Relaxed structures: Pb7SnS8

In Pb7SnS8, every S atom was replaced by Se or Te. Each began in the structure of Pb7SnS8, and the atoms and the lattice relaxed within its symmetry.

Pb7SnS8 (Fm-3m), relaxed in PBEsol (GPAW):
{"group": "Fm-3m", "cell": {"a": 11.749}, "sites": [["Pb", "4a", 0, 0, 0], ["Pb", "24d", 0, 0.25, 0.25], ["S", "8c", 0.25, 0.25, 0.25], ["S", "24e", 0, 0, 0.253], ["Sn", "4b", 0, 0, 0.5]]}

Pb7SnS8 (Fm-3m), relaxed in AM05 (VASP):
{"group": "Fm-3m", "cell": {"a": 11.8}, "sites": [["Pb", "4a", 0, 0, 0], ["Pb", "24d", 0, 0.25, 0.25], ["S", "8c", 0.25, 0.25, 0.25], ["S", "24e", 0, 0, 0.253], ["Sn", "4b", 0, 0, 0.5]]}

Pb7SnS8 (Fm-3m), relaxed in SOGGA (VASP):
{"group": "Fm-3m", "cell": {"a": 11.707}, "sites": [["Pb", "4a", 0, 0, 0], ["Pb", "24d", 0, 0.25, 0.25], ["S", "8c", 0.25, 0.25, 0.25], ["S", "24e", 0, 0, 0.2532], ["Sn", "4b", 0, 0, 0.5]]}

Pb7SnS8 (Fm-3m), relaxed in HSE06 (VASP):
{"group": "Fm-3m", "cell": {"a": 11.897}, "sites": [["Pb", "4a", 0, 0, 0], ["Pb", "24d", 0, 0.25, 0.25], ["S", "8c", 0.25, 0.25, 0.25], ["S", "24e", 0, 0, 0.2526], ["Sn", "4b", 0, 0, 0.5]]}

Pb7SnSe8 (Fm-3m), relaxed in r2SCAN (VASP):
{"group": "Fm-3m", "cell": {"a": 12.321}, "sites": [["Pb", "4a", 0, 0, 0], ["Pb", "24d", 0, 0.25, 0.25], ["Se", "8c", 0.25, 0.25, 0.25], ["Se", "24e", 0, 0, 0.2526], ["Sn", "4b", 0, 0, 0.5]]}

Pb7SnSe8 (Fm-3m), relaxed in PBEsol (GPAW):
{"group": "Fm-3m", "cell": {"a": 12.149}, "sites": [["Pb", "4a", 0, 0, 0], ["Pb", "24d", 0, 0.25, 0.25], ["Se", "8c", 0.25, 0.25, 0.25], ["Se", "24e", 0, 0, 0.2529], ["Sn", "4b", 0, 0, 0.5]]}

Pb7SnSe8 (Fm-3m), relaxed in SOGGA (VASP):
{"group": "Fm-3m", "cell": {"a": 12.106}, "sites": [["Pb", "4a", 0, 0, 0], ["Pb", "24d", 0, 0.25, 0.25], ["Se", "8c", 0.25, 0.25, 0.25], ["Se", "24e", 0, 0, 0.253], ["Sn", "4b", 0, 0, 0.5]]}

Pb7SnTe8 (Fm-3m), relaxed in r2SCAN (VASP):
{"group": "Fm-3m", "cell": {"a": 13.034}, "sites": [["Pb", "4a", 0, 0, 0], ["Pb", "24d", 0, 0.25, 0.25], ["Sn", "4b", 0, 0, 0.5], ["Te", "8c", 0.25, 0.25, 0.25], ["Te", "24e", 0, 0, 0.2527]]}

Pb7SnTe8 (Fm-3m), relaxed in PBEsol (GPAW):
{"group": "Fm-3m", "cell": {"a": 12.823}, "sites": [["Pb", "4a", 0, 0, 0], ["Pb", "24d", 0, 0.25, 0.25], ["Sn", "4b", 0, 0, 0.5], ["Te", "8c", 0.25, 0.25, 0.25], ["Te", "24e", 0, 0, 0.2527]]}

Pb7SnTe8 (Fm-3m), relaxed in AM05 (VASP):
{"group": "Fm-3m", "cell": {"a": 12.89}, "sites": [["Pb", "4a", 0, 0, 0], ["Pb", "24d", 0, 0.25, 0.25], ["Sn", "4b", 0, 0, 0.5], ["Te", "8c", 0.25, 0.25, 0.25], ["Te", "24e", 0, 0, 0.2528]]}

Pb7SnTe8 (Fm-3m), relaxed in SOGGA (VASP):
{"group": "Fm-3m", "cell": {"a": 12.778}, "sites": [["Pb", "4a", 0, 0, 0], ["Pb", "24d", 0, 0.25, 0.25], ["Sn", "4b", 0, 0, 0.5], ["Te", "8c", 0.25, 0.25, 0.25], ["Te", "24e", 0, 0, 0.2529]]}

Pb7SnTe8 (Fm-3m), relaxed in HSE06 (VASP):
{"group": "Fm-3m", "cell": {"a": 12.99}, "sites": [["Pb", "4a", 0, 0, 0], ["Pb", "24d", 0, 0.25, 0.25], ["Sn", "4b", 0, 0, 0.5], ["Te", "8c", 0.25, 0.25, 0.25], ["Te", "24e", 0, 0, 0.2527]]}

Pb7SnSe8 (Fm-3m), held on the lattice of Pb7SnS8, relaxed in r2SCAN (VASP):
{"group": "Fm-3m", "cell": {"a": 11.912}, "sites": [["Pb", "4a", 0, 0, 0], ["Pb", "24d", 0, 0.25, 0.25], ["Se", "8c", 0.25, 0.25, 0.25], ["Se", "24e", 0, 0, 0.2531], ["Sn", "4b", 0, 0, 0.5]]}

Pb7SnSe8 (Fm-3m), held on the lattice of Pb7SnS8, relaxed in PBEsol (GPAW):
{"group": "Fm-3m", "cell": {"a": 11.749}, "sites": [["Pb", "4a", 0, 0, 0], ["Pb", "24d", 0, 0.25, 0.25], ["Se", "8c", 0.25, 0.25, 0.25], ["Se", "24e", 0, 0, 0.2531], ["Sn", "4b", 0, 0, 0.5]]}

Pb7SnSe8 (Fm-3m), held on the lattice of Pb7SnS8, relaxed in SOGGA (VASP):
{"group": "Fm-3m", "cell": {"a": 11.707}, "sites": [["Pb", "4a", 0, 0, 0], ["Pb", "24d", 0, 0.25, 0.25], ["Se", "8c", 0.25, 0.25, 0.25], ["Se", "24e", 0, 0, 0.2533], ["Sn", "4b", 0, 0, 0.5]]}

Pb7SnSe8 (Fm-3m), held on the lattice of Pb7SnS8, relaxed in HSE06 (VASP):
{"group": "Fm-3m", "cell": {"a": 11.898}, "sites": [["Pb", "4a", 0, 0, 0], ["Pb", "24d", 0, 0.25, 0.25], ["Se", "8c", 0.25, 0.25, 0.25], ["Se", "24e", 0, 0, 0.253], ["Sn", "4b", 0, 0, 0.5]]}
